Relaxed structures: MnSnCl6

Sheets with different numbers of (0001) layers were taken from layered MnSnCl6, stacked as in the bulk. Each sheet stands free in vacuum, and its atoms and in-plane lattice relaxed.

A sheet of MnSnCl6 (R3), 1 layer, spin-polarized, relaxed in rev-vdW-DF2 (VASP):
8
Lattice="6.3349 0 0 -3.1675 5.4862 0 0 0 15.8337" pbc="T T F"
Cl -1.091 1.953 6.493
Cl 2.022 3.565 6.493
Cl -0.931 5.455 6.493
Mn 3.167 1.829 7.915
Sn 0 3.657 7.915
Cl 1.091 1.953 9.337
Cl -2.022 3.565 9.337
Cl 0.931 5.455 9.337

A sheet of MnSnCl6 (R3), 2 layers, spin-polarized, relaxed in rev-vdW-DF2 (VASP):
16
Lattice="6.3264 0 0 -3.1632 5.4788 0 0 0 21.671" pbc="T T F"
Cl -1.088 1.945 6.467
Cl 2.022 3.564 6.467
Cl -0.934 5.448 6.467
Mn 3.163 1.826 7.892
Sn 0 3.653 7.888
Cl 1.087 1.943 9.311
Cl -2.024 3.566 9.311
Cl 0.937 5.449 9.311
Cl -0.952 1.788 12.359
Cl 2.091 3.76 12.359
Cl -1.139 5.409 12.359
Sn 0 0 13.783
Mn 0 3.653 13.762
Cl 0.927 1.801 15.2
Cl -2.067 3.775 15.2
Cl 1.14 5.381 15.2
